Relaxed structures: BaWN3

In BaWN3, one N atom in 18 (site 5 of 6) was replaced by C, O or S. All runs used one cell of 30 atoms, in which the atoms and the lattice relaxed.

BaWN3 (P1), relaxed in r2SCAN:
30
Lattice="-3.846 6.6075 0.0161 2.8913 4.0036 6.3626 4.4275 2.6042 -6.3194" pbc="T T T"
N 2.408 7.427 -5.161
N 0.512 8.747 -3.565
W 2.382 1.587 -3.26
Ba 0.499 4.93 -3.319
Ba 4.221 4.93 -3.31
W 2.257 8.194 -3.235
N -1.539 6.737 -2.24
N 2.183 6.737 -2.231
N 2.576 3.236 -1.904
N 2.452 9.844 -1.879
N -0.167 3.573 -0.88
N 3.555 3.574 -0.871
N 3.43 10.181 -0.845
Ba 0.011 0.011 -0.013
W 1.697 3.406 -0.049
Ba -0.114 6.618 0.012
Ba 3.608 6.618 0.021
W 1.572 10.013 -0.023
N 1.748 1.902 0.9
N 1.623 8.51 0.925
N 5.345 8.51 0.934
N 1.703 4.823 1.168
N 1.578 11.431 1.193
N -0.194 6.143 2.763
N 3.528 6.143 2.772
Ba -0.331 8.933 3.034
W 1.551 5.59 3.094
N 1.477 4.133 4.097
N 1.746 7.24 4.45
W 0.867 7.409 6.305

BaWN3 (P1), relaxed in PBEsol:
30
Lattice="-3.815 6.5201 0.0437 2.8821 3.9854 6.3354 4.4051 2.5511 -6.2625" pbc="T T T"
N 2.403 7.329 -5.089
N 0.507 8.643 -3.511
Ba 0.508 4.869 -3.278
Ba 4.208 4.874 -3.268
W 2.374 1.564 -3.235
W 2.26 8.09 -3.181
N -1.514 6.619 -2.185
N 2.187 6.624 -2.175
N 2.576 3.199 -1.882
N 2.462 9.725 -1.829
N -0.16 3.506 -0.872
N 3.541 3.511 -0.862
N 3.427 10.037 -0.809
Ba 0.006 0.016 -0.008
W 1.685 3.365 -0.037
Ba -0.108 6.542 0.045
W 1.571 9.891 0.017
Ba 3.593 6.547 0.055
N 1.74 1.862 0.924
N 1.626 8.388 0.977
N 5.327 8.393 0.987
N 1.699 4.784 1.183
N 1.584 11.309 1.237
N -0.197 6.098 2.762
N 3.503 6.103 2.772
Ba -0.311 8.848 3.048
W 1.556 5.544 3.091
N 1.482 4.079 4.097
N 1.758 7.179 4.443
W 0.866 7.345 6.289

BaWN3 (P1), relaxed in r2SCAN+rVV10:
30
Lattice="-3.8343 6.5571 0.0371 2.8971 4.0017 6.3567 4.4085 2.5609 -6.2742" pbc="T T T"
N 2.399 7.345 -5.096
N 0.504 8.676 -3.516
Ba 0.495 4.896 -3.293
Ba 4.208 4.898 -3.278
W 2.369 1.568 -3.234
W 2.248 8.127 -3.181
N -1.546 6.672 -2.188
N 2.167 6.674 -2.173
N 2.569 3.213 -1.885
N 2.448 9.772 -1.833
N -0.163 3.538 -0.866
N 3.55 3.54 -0.851
N 3.429 10.099 -0.799
Ba 0.02 0.014 -0.022
W 1.695 3.378 -0.033
Ba -0.101 6.572 0.031
Ba 3.612 6.574 0.046
W 1.574 9.937 0.02
N 1.75 1.874 0.914
N 1.629 8.433 0.966
N 5.342 8.435 0.981
N 1.704 4.786 1.193
N 1.583 11.345 1.245
N -0.191 6.117 2.773
N 3.522 6.119 2.788
Ba -0.322 8.896 3.048
W 1.553 5.568 3.108
N 1.472 4.115 4.117
N 1.753 7.213 4.457
W 0.879 7.378 6.309

C substituting for N (site 5 of 6) in BaWN3 (P1), 1 in 18, spin-polarized, relaxed in r2SCAN:
30
Lattice="-3.8459 6.5874 0.0481 2.896 4.0248 6.4058 4.4674 2.5889 -6.3588" pbc="T T T"
N 2.495 4.502 -5.421
N 2.47 7.445 -5.227
N 0.538 8.725 -3.592
W 2.403 1.594 -3.306
Ba 0.524 4.9 -3.296
Ba 4.255 4.912 -3.3
W 2.289 8.174 -3.275
N -1.507 6.711 -2.27
N 2.235 6.709 -2.273
N 2.595 3.219 -1.9
C 2.566 9.675 -1.74
N -0.158 3.536 -0.872
N 3.565 3.559 -0.857
N 3.46 10.061 -0.79
Ba -0.009 0.067 -0.025
W 1.709 3.41 -0.04
Ba -0.108 6.638 0.015
Ba 3.607 6.662 0.028
W 1.554 10.008 0.067
N 1.759 1.914 0.924
N 1.611 8.512 1.029
N 1.72 4.84 1.161
N 1.589 11.498 1.21
N -0.178 6.135 2.767
N 3.543 6.166 2.793
W 1.567 5.599 3.102
Ba -0.304 8.933 3.074
N 1.505 4.131 4.096
N 1.741 7.239 4.503
W 0.9 7.432 6.377

C substituting for N (site 5 of 6) in BaWN3 (P1), 1 in 18, spin-polarized, relaxed in PBEsol:
30
Lattice="-3.816 6.4953 0.0811 2.8887 4.0097 6.3818 4.4443 2.5271 -6.2969" pbc="T T T"
N 2.484 4.395 -5.332
N 2.468 7.337 -5.143
N 0.53 8.608 -3.531
W 2.396 1.568 -3.277
Ba 4.242 4.849 -3.252
Ba 0.529 4.832 -3.25
W 2.29 8.061 -3.211
N -1.482 6.581 -2.209
N 2.236 6.587 -2.206
N 2.595 3.169 -1.874
C 2.574 9.535 -1.682
N -0.151 3.466 -0.863
N 3.552 3.494 -0.848
N 3.46 9.918 -0.735
Ba -0.014 0.075 -0.021
W 1.698 3.37 -0.025
Ba -0.103 6.561 0.055
Ba 3.59 6.59 0.068
W 1.552 9.881 0.113
N 1.753 1.875 0.951
N 1.615 8.386 1.088
N 1.716 4.8 1.181
N 1.594 11.367 1.263
N -0.183 6.085 2.774
N 3.521 6.123 2.796
W 1.573 5.552 3.106
Ba -0.287 8.84 3.1
N 1.513 4.074 4.098
N 1.756 7.169 4.505
W 0.903 7.372 6.37

C substituting for N (site 5 of 6) in BaWN3 (P1), 1 in 18, spin-polarized, relaxed in r2SCAN+rVV10:
30
Lattice="-3.8355 6.534 0.0738 2.9043 4.0266 6.4038 4.4469 2.5377 -6.3088" pbc="T T T"
N 2.483 4.42 -5.362
N 2.461 7.353 -5.152
N 0.528 8.644 -3.534
W 2.388 1.571 -3.275
Ba 0.516 4.861 -3.266
Ba 4.241 4.873 -3.264
W 2.277 8.1 -3.213
N -1.519 6.637 -2.208
N 2.217 6.637 -2.206
N 2.589 3.189 -1.876
C 2.565 9.595 -1.684
N -0.154 3.498 -0.856
N 3.562 3.525 -0.833
N 3.459 9.98 -0.733
Ba 0.002 0.07 -0.037
W 1.708 3.381 -0.02
Ba -0.093 6.592 0.037
Ba 3.613 6.616 0.058
W 1.556 9.929 0.119
N 1.762 1.884 0.94
N 1.619 8.432 1.077
N 1.723 4.801 1.193
N 1.595 11.406 1.276
N -0.175 6.109 2.781
N 3.538 6.14 2.816
W 1.569 5.576 3.122
Ba -0.298 8.894 3.097
N 1.497 4.112 4.121
N 1.75 7.211 4.518
W 0.914 7.404 6.388

O substituting for N (site 5 of 6) in BaWN3 (P1), 1 in 18, spin-polarized, relaxed in r2SCAN:
30
Lattice="-3.9176 6.4896 0.0979 3.1151 4.1038 6.4818 4.4041 2.418 -6.1182" pbc="T T T"
N 2.469 4.27 -5.135
N 0.372 8.294 -3.49
W 2.339 1.431 -3.296
Ba 0.376 4.829 -3.255
Ba 4.214 4.827 -3.115
W 2.196 7.961 -3.044
N -1.669 6.508 -2.135
N 2.145 6.54 -1.988
O 2.055 9.619 -1.872
N 2.664 3.002 -1.662
N -0.075 3.602 -0.816
N 3.552 3.388 -0.709
Ba 0.073 0.059 -0.069
N 3.756 10.223 -0.008
W -1.975 3.383 0.078
W 1.712 3.4 0.134
Ba -0.057 6.604 0.114
W 1.827 9.899 0.114
Ba 3.766 6.653 0.175
N 1.77 1.904 1.078
N 1.735 8.406 1.051
N -1.725 4.825 1.341
N 1.753 4.843 1.34
N 1.533 11.233 1.377
N 3.695 6.148 2.94
N -0.085 6.107 3.079
W 1.684 5.579 3.273
Ba -0.304 8.772 3.313
N 1.615 4.089 4.238
N 1.995 7.178 4.761

O substituting for N (site 5 of 6) in BaWN3 (P1), 1 in 18, spin-polarized, relaxed in PBEsol:
30
Lattice="-3.9008 6.3853 0.1394 3.1031 4.0805 6.4519 4.3813 2.3366 -6.0443" pbc="T T T"
N 2.468 4.122 -5.045
N 0.373 8.124 -3.402
W 2.33 1.418 -3.231
Ba 0.365 4.784 -3.227
Ba 4.198 4.75 -3.064
W 2.211 7.818 -2.956
N -1.669 6.373 -2.038
N 2.154 6.385 -1.903
O 2.045 9.467 -1.795
N 2.678 2.934 -1.642
N -0.063 3.517 -0.826
N 3.555 3.315 -0.682
Ba 0.072 0.048 -0.066
W -1.967 3.319 0.088
W 1.703 3.347 0.133
N 3.722 10.038 0.077
Ba -0.06 6.502 0.156
Ba 3.74 6.559 0.23
W 1.777 9.748 0.18
N 1.763 1.851 1.088
N 1.696 8.254 1.132
N -1.708 4.745 1.355
N 1.741 4.777 1.364
N 1.521 11.076 1.464
N 3.658 6.085 2.954
N -0.106 6.045 3.08
W 1.679 5.524 3.271
Ba -0.305 8.678 3.333
N 1.605 4.031 4.246
N 2.004 7.101 4.747

O substituting for N (site 5 of 6) in BaWN3 (P1), 1 in 18, spin-polarized, relaxed in r2SCAN+rVV10:
30
Lattice="-3.9178 6.4119 0.1374 3.1277 4.1017 6.48 4.3977 2.3469 -6.0607" pbc="T T T"
N 2.471 4.155 -5.057
N 0.372 8.169 -3.413
W 2.33 1.41 -3.257
Ba 0.367 4.777 -3.219
Ba 4.213 4.775 -3.066
W 2.192 7.853 -2.965
N -1.679 6.41 -2.058
N 2.137 6.432 -1.908
O 2.058 9.5 -1.793
N 2.674 2.955 -1.636
N -0.071 3.534 -0.795
N 3.559 3.344 -0.681
Ba 0.08 0.073 -0.082
W -1.971 3.338 0.099
N 3.759 10.09 0.077
W 1.716 3.361 0.15
Ba -0.055 6.539 0.151
Ba 3.772 6.588 0.216
W 1.829 9.79 0.186
N 1.783 1.867 1.095
N 1.728 8.298 1.123
N -1.716 4.766 1.366
N 1.758 4.791 1.372
N 1.54 11.115 1.462
N 3.693 6.1 2.973
N -0.089 6.053 3.106
W 1.686 5.54 3.295
Ba -0.293 8.713 3.339
N 1.62 4.05 4.26
N 2.004 7.124 4.778

S substituting for N (site 5 of 6) in BaWN3 (P1), 1 in 18, relaxed in r2SCAN:
30
Lattice="-3.9026 6.6814 0.1062 2.8087 4.0623 6.539 4.4901 2.5454 -6.5196" pbc="T T T"
N 2.404 7.345 -5.331
N 0.532 8.748 -3.629
Ba 4.203 5.013 -3.529
W 2.37 8.039 -3.471
W 2.555 1.605 -3.297
Ba 0.524 4.854 -3.33
N 2.31 6.648 -2.38
N -1.375 6.8 -2.238
S 2.3 9.94 -1.999
N 2.575 3.246 -1.881
N -0.227 3.644 -0.885
N 3.495 3.706 -0.819
N 3.323 10.394 -0.675
W 1.637 3.431 -0.038
Ba 7.25 6.605 0.045
Ba -0.207 6.632 0.135
Ba 3.479 6.592 0.09
W 1.418 10.134 0.173
N 1.71 1.917 0.899
N 5.255 8.494 0.897
N 1.503 8.593 1.055
N 1.602 4.823 1.225
N 1.383 11.507 1.396
N -0.252 6.125 2.869
N 3.495 6.157 2.924
Ba -0.318 9.216 3.088
W 1.599 5.631 3.198
N 1.558 4.151 4.162
N 1.581 7.299 4.613
W 0.746 7.463 6.485

S substituting for N (site 5 of 6) in BaWN3 (P1), 1 in 18, relaxed in PBEsol:
30
Lattice="-3.8795 6.5875 0.1327 2.796 4.0341 6.4999 4.4846 2.4952 -6.4668" pbc="T T T"
N 2.412 7.245 -5.271
N 0.551 8.648 -3.567
Ba 4.198 4.954 -3.501
W 2.378 7.929 -3.418
W 2.554 1.581 -3.277
Ba 0.538 4.788 -3.295
N 2.319 6.531 -2.325
N -1.346 6.671 -2.195
S 2.29 9.82 -1.971
N 2.582 3.204 -1.861
N -0.217 3.572 -0.881
N 3.489 3.653 -0.816
N 3.323 10.263 -0.648
W 1.627 3.388 -0.033
Ba 3.461 6.507 0.119
Ba 7.218 6.525 0.066
Ba -0.21 6.551 0.164
W 1.424 10.003 0.199
N 1.707 1.874 0.914
N 5.241 8.365 0.928
N 1.513 8.459 1.09
N 1.596 4.782 1.236
N 1.397 11.382 1.427
N -0.253 6.075 2.875
N 3.486 6.099 2.918
Ba -0.3 9.097 3.098
W 1.597 5.571 3.182
N 1.563 4.081 4.144
N 1.596 7.228 4.595
W 0.737 7.384 6.453

S substituting for N (site 5 of 6) in BaWN3 (P1), 1 in 18, relaxed in r2SCAN+rVV10:
30
Lattice="-3.894 6.6367 0.1331 2.8215 4.0727 6.532 4.4641 2.4917 -6.4553" pbc="T T T"
N 2.388 7.261 -5.246
N 0.519 8.675 -3.56
Ba 4.179 4.964 -3.47
W 2.347 7.966 -3.394
W 2.53 1.577 -3.259
Ba 0.51 4.815 -3.299
N 2.272 6.582 -2.295
N -1.407 6.731 -2.167
N 2.569 3.216 -1.851
S 2.294 9.866 -1.933
N -0.22 3.603 -0.865
N 3.495 3.687 -0.792
N 3.325 10.328 -0.616
W 1.638 3.407 -0.015
Ba 3.491 6.557 0.121
Ba 7.258 6.576 0.085
Ba -0.183 6.599 0.155
W 1.423 10.07 0.232
N 1.723 1.894 0.92
N 5.249 8.428 0.969
N 1.514 8.526 1.104
N 1.607 4.793 1.259
N 1.392 11.433 1.466
N -0.249 6.109 2.885
N 3.493 6.135 2.951
Ba -0.309 9.179 3.118
W 1.592 5.61 3.216
N 1.536 4.135 4.188
N 1.595 7.281 4.626
W 0.766 7.449 6.492
